Orthorhombic Ag4Al from first principles

This crystal was built from Au4Al (Cmmm) by replacing Au by Ag.

How was it computed?
The geometry is from r2SCAN (our DFT code, 500 eV cutoff) under symmetry constraints. Values from the hybrid HSE06 (our DFT code) follow a separate relaxation.

Computing times, on virtual CPUs of a shared AMD EPYC server
Method | k-points | One run
r2SCAN (our DFT code) | 10×10×9 | 92 s on 1 CPU
r2SCAN (VASP) | 10×10×9 | not given
r2SCAN+D4+SOC (our DFT code) | 10×10×9 | 68 s on 2 CPUs
HSE06 (our DFT code) | 8×8×7 | 35 s on 6 CPUs
One run is the wall time to compute the 5-atom cell from scratch, at fixed geometry with those k-points, plus any analysis of its bands, orbitals and charges, which differs between methods.

The plasma energy is the unscreened one, from the bands' slopes on the Fermi surface, which was sampled on a fine grid of its own, and not on the k-mesh. It is not the plasmon's energy, which is shifted by transitions between bands. Among metals that have been measured, Drude fits to optical data mostly come within 10% of such values for simple and noble metals. They are up to about 40% lower for transition metals and their compounds, and lower still for strongly correlated ones. The mean over directions is a root mean square. The product ρλ of resistivity and mean free path follows from the Fermi surface alone, which was sampled on a fine grid of its own, and not on the k-mesh. It assumes one mean free path λ for all electrons, and gives neither ρ nor λ by itself. The smaller it is, the less resistivity a thin film's or wire's surfaces add. As a guide to real films it is rough: among metals that have been measured, fits to resistivity against thickness match it for some, and are larger for most, at times tenfold. The mean over directions is a harmonic one. HSE06 tends to make a metal's bands too wide and its moments too large, so a GGA is often nearer to measurement.

Where are the atoms?
The crystal is orthorhombic (Cmmm). Its primitive cell in fractional coordinates:
a, b, c = 5.266, 5.266, 4.398 Å; α, β, γ = 90°, 90°, 131.26°
Al 0 0 0
Ag 0.6534 0.3466 0
Ag 0.3466 0.6534 0
Ag 0.85 0.15 0.5
Ag 0.15 0.85 0.5

What does the calculation predict?
Property | r2SCAN | HSE06
Formation energy (eV/atom) | 0.070 | 0.061
Volume per atom (Å³) | 18.34 | 18.77
Drude plasma energy (mean over directions), in eV | 7.37 | n/a
Resistivity times mean free path, ρλ (mean over directions), in 10⁻¹⁶ Ω m² | 10.9 | n/a

It has no band gap in r2SCAN. It has none in HSE06 either. GAM in the program VASP disagrees on the formation energy, giving 0.212 eV/atom. The force field EAM has no result, as it relaxes the crystal to another structure.

What is known of its stability?
At 0 K, HSE06 finds no imaginary vibration at the zone centre. In r2SCAN it is unstable against its elements.